Magnetic moments of Hf8MnCo2Ni (C222)

The starting structure is that of Zr8Co3Cu (C222), with the Co on one of its sites replaced by Mn, Zr replaced by Hf, and Cu replaced by Ni.

Method
VASP relaxed the atoms and the lattice in PBE, with PBE PAW potentials (Mn_pv, Co, Ni_pv, Hf_pv), a 520 eV cutoff, Gaussian smearing of 0.1 eV and 6×6×3 k-points along the computed cell's own vectors. The spins are collinear and spin–orbit coupling is left out, so no moment has an orbital part. An atom's moment is the part within a sphere round it, so the atoms' moments needn't add up to the cell's.

Computing times, on virtual CPUs of a shared Intel Xeon server
Method | k-points | Work | Runs | Total CPU time
PBE (VASP) | 6×6×3 | 1 cell of 12 atoms, relaxed | 8 | 12 h
A total includes any relaxation, mostly from another method's geometry, and further runs for band edges, spin states, other properties or references, whose cells and meshes can differ.

The PBE formation energy is against the pure elements, each relaxed by the same method, and has no fitted corrections. In a test on known compounds, such values lay typically 0.05 eV per atom from measured enthalpies, and over 0.18 in one case of ten. It doesn't show whether the crystal is stable against other compounds.

Results
Property | Method and value
Net spin moment of the 12-atom cell | PBE gives 0.00 μB
Formation energy | PBE gives −0.248 eV/atom
Volume | PBE gives 18.12 Å³ per atom

In PBE the state given has no atom with a moment of 0.1 μB or more, and no gap or one of under 0.1 eV. Its spins started with sizes of 4 μB on Mn, 2.5 μB on Co and 1.5 μB on Ni. The crystal was first relaxed from a start with parallel spins, and two other patterns of signs were then tried at that geometry. Both ended with much the same moments as the first. An order that wasn't tried may lie lower. The relaxation kept the symmetry of the atoms and their starting spins. Any distortions of under 0.02 Å were then averaged out.

Structure
The crystal is orthorhombic, C222 (No. 21), with a = 5.550 Å, b = 8.863 Å, c = 8.843 Å. These and the sites are of the conventional cell, and the computed one has 12 atoms.

Element | Site | Position | Spin moment in PBE (μB)
Mn | 2d | 0, 0, 1/2 | 0.00
Co | 2a | 0, 0, 0 | 0.00
Co | 2c | 0, 1/2, 1/2 | 0.00
Ni | 2b | 0, 1/2, 0 | 0.00
Hf | 4k | 1/4, 3/4, 0.0733 | 0.00
Hf | 4k | 1/4, 1/4, 0.5769 | 0.00
Hf | 8l | 0.2500, 0.0747, 0.2555 | 0.00